Computed properties of Fe2Au6Cu (C2/m)

This crystal was modelled from Fe2Pt6Cu (C2/m) by replacing Pt by Au.

The geometry is from PBEsol (GPAW, 600 eV cutoff) under symmetry constraints. Single-point runs followed with r2SCAN (VASP). Values from the machine-learned potential MACE-MPA-0 follow a separate relaxation.

Computing times, on virtual CPUs of a shared Intel Xeon server
Method | k-points | One run
PBEsol (GPAW) | 9×9×4 | 4.1 min on 8 CPUs
r2SCAN (VASP) | 9×9×4 | not given
TM (VASP) | 9×9×4 | not given
MACE-MPA-0 | n/a | under 1 s on 1 CPU
PBEsol+DMFT (w2dynamics) | 10×10×4 | not given
One run is the wall time to compute the 9-atom cell from scratch, at fixed geometry with those k-points, plus any analysis of its bands, orbitals and charges, which differs between methods. DMFT's k-points and times are for primitive cells, which can have fewer atoms, and one run covers its bands and all the iterations of its loop.

The density of states is a broadened average over interpolated bands, and can be 20% or more from the value at the Fermi level itself. The spins were started parallel, and another order may lie lower.

Property | Method and value
Formation energy (eV/atom) | PBEsol gives 0.107, MACE-MPA-0 gives 0.106
Spin moment per atom (μB) | PBEsol gives 0.73, r2SCAN gives 0.76
Volume per atom (Å³) | PBEsol gives 15.65, MACE-MPA-0 gives 16.25
Bulk modulus (GPa) | MACE-MPA-0 gives 135
Density of states at E_F (states/eV per atom) | PBEsol gives 0.81, r2SCAN gives 0.59

It has no band gap in PBEsol, and the states at the Fermi level are mainly Fe d. Dynamical mean-field theory (PBEsol+DMFT in w2dynamics; U = 6.6 eV and J = 0.82 eV on Fe d) describes the paramagnet at 600 K. Such results depend on U and J. The paramagnet is a metal whose carriers scatter strongly off the large moments of Fe, so no mass enhancement is given. It has unscreened d moments of up to 2.7 μB.

At 0 K, MACE-MPA-0 finds no imaginary vibration in a supercell of 72 atoms. In PBEsol it is unstable against its elements.

The crystal is monoclinic (C2/m). Its primitive cell in JSON:
{"lattice_angstrom": [[4.3027, -2.0132, 0.0758], [4.3027, 2.0132, 0.0758], [-2.2246, 0.0, 8.0918]], "species": ["Fe", "Fe", "Cu", "Au", "Au", "Au", "Au", "Au", "Au"], "fractional": [[0.3281, 0.3281, 0.7778], [0.6719, 0.6719, 0.2222], [0.0, 0.0, 0.0], [0.0015, 0.0015, 0.3157], [0.9985, 0.9985, 0.6843], [0.3325, 0.3325, 0.4413], [0.6675, 0.6675, 0.5587], [0.3378, 0.3378, 0.1002], [0.6622, 0.6622, 0.8998]]}